Computed properties of SnInPSe (P3m1)

SnInPSe was modelled from SnInAsSe (P3m1) by replacing As by P.

We optimised the atoms and lattice with plane-wave r2SCAN+D3(BJ) in VASP, keeping the symmetry. We then ran the hybrid HSE06+D3(BJ) (VASP) on the result.

Computing times, on virtual CPUs of a shared Intel Xeon server
Method | k-points | One run
r2SCAN+D3(BJ) (VASP) | 9×9×4 | not given
TASK (GPAW) | 9×9×4 | 71 s on 2 CPUs
r2SCAN+rVV10 (VASP) | 9×9×4 | not given
HSE06+D3(BJ) (VASP) | 5×5×2 | not given
One run is the wall time to compute the 4-atom cell from scratch, at fixed geometry with those k-points, plus any analysis of its bands, orbitals and charges, which differs between methods.

The formation energy's elemental references include orthorhombic P. A mobility here is the drift mobility that phonons alone allow, with no impurities, defects or alloy disorder; a Hall mobility can be 0.6 to 2 times that. It is from the Boltzmann equation at the r2SCAN+D3(BJ) geometry, with bands fitted to a separate HSE06 run and spin–orbit coupling added. The phonons and couplings are PBEsol's, as the program for them takes no meta-GGA. The phonons are adjusted to match the speeds of sound and zone-centre vibrations of r2SCAN+D3(BJ) (VASP), and PBEsol's permittivity is lowered by a rule tuned to measured ones. In tests with r2SCAN the mobility was 0.7 to 1.2 times the highest measured one for the purest crystals (Si, Ge, GaAs and InP). Across 33 crystals this ratio was typically 1.3, as it was with PBEsol, and between 0.8 and 5 in four cases out of five. A change of under about 10% can be numerical. A review of the runs doubts the band gap from r2SCAN+D3(BJ) (VASP), as a threshold in the analysis may have set a very small gap to zero, or decided whether a gap counts as direct.

Trigonal, P3m1 (No. 156), with a = 3.973 Å, c = 8.176 Å
P 1b (1/3, 2/3, 0.480)
Se 1c (2/3, 1/3, 0.842)
In 1a (0, 0, 0.999)
Sn 1a (0, 0, 0.343)

Property | Method and value
Band gap (eV) | r2SCAN+D3(BJ) gives 0.39, HSE06+D3(BJ) gives 0.72
Formation energy (eV/atom) | r2SCAN+D3(BJ) gives −0.304
Volume per atom (Å³) | r2SCAN+D3(BJ) gives 27.94
Electron mobility at 300 K (mean over directions), in cm²/(V s) | r2SCAN+D3(BJ) gives 2672

In r2SCAN+D3(BJ) the gap is direct. The machine-learned potential PET-OMAD-S+D3(BJ) disagrees on the volume per atom, giving 25.29 Å³.

At 0 K, r2SCAN+D3(BJ) finds no imaginary vibration at the zone centre.